Computed properties of Ta2Ag (P4/nmm)

This crystal was modelled from Ta2Pd (P4/nmm) by replacing Pd by Ag.

How was it computed?
Our DFT code relaxed the cell in r2SCAN, with our DFT code's soft PAW datasets, plane waves to 500 eV, Gaussian smearing of 0.1 eV. A copy was also relaxed with the hybrid HSE06 (our DFT code), PBEsol (our DFT code) and the hybrid HISS+SOC (our DFT code).

Computing times, on virtual CPUs of a shared Intel Xeon server
Method | k-points | One run
r2SCAN (our DFT code) | 12×12×4 | 2.2 min on 1 CPU
r2SCAN (GPAW) | 12×12×4 | not given
PBEsol (our DFT code) | 12×12×4 | 2.2 min on 1 CPU
r2SCAN (our DFT code, second run) | 12×12×4 | 87 s on 1 CPU
HSE06 (our DFT code) | 10×10×3 | 1.8 min on 4 CPUs
HISS+SOC (our DFT code) | 10×10×3 | 5.8 min on 16 CPUs
One run is the wall time to compute the 6-atom cell from scratch, at fixed geometry with those k-points, plus any analysis of its bands, orbitals and charges, which differs between methods.

HSE06 tends to make a metal's bands too wide and its moments too large, so a GGA is often nearer to measurement. HISS+SOC tends to make a metal's bands too wide and its moments too large, so a GGA is often nearer to measurement. HISS is a doubly range-separated hybrid on PBE, with exact exchange only at middle range. The density of states is a broadened average over interpolated bands, and can be 20% or more from the value at the Fermi level itself.

Where are the atoms?
The crystal is tetragonal (P4/nmm). Its primitive cell in POSCAR format:
Ta2Ag
1.0
0 3.3369 0
0 0 3.3369
9.5127 0 0
Ag Ta
2 4
Direct
0.5 0 0.421
0 0.5 0.579
0.5 0 0.085
0 0.5 0.915
0.5 0 0.749
0 0.5 0.251

What is known of its stability?
At 0 K, r2SCAN finds no imaginary vibration at the zone centre. In r2SCAN it is unstable against its elements.

What does the calculation predict?
Formation energy (eV/atom): r2SCAN gives 0.146, HSE06 gives 0.133, PBEsol gives 0.116
Volume per atom (Å³): r2SCAN gives 17.65, HSE06 gives 17.74, PBEsol gives 17.28, HISS+SOC gives 17.68
Bulk modulus (GPa): HSE06 gives 174, PBEsol gives 187
Density of states at E_F (states/eV per atom): r2SCAN gives 0.59, HSE06 gives 0.46, PBEsol gives 0.64, HISS+SOC gives 0.44
Shear modulus (GPa): HSE06 gives 66, PBEsol gives 66
Debye temperature from elasticity (K): HSE06 gives 272, PBEsol gives 270
Highest phonon at Γ (cm⁻¹): r2SCAN gives 183, HSE06 gives 188, PBEsol gives 182

It has no band gap in r2SCAN, and the states at the Fermi level are mainly Ta d. It has none in HSE06 or HISS+SOC either. The machine-learned potential MACE-MPA-0 disagrees on the shear modulus, giving 43 GPa.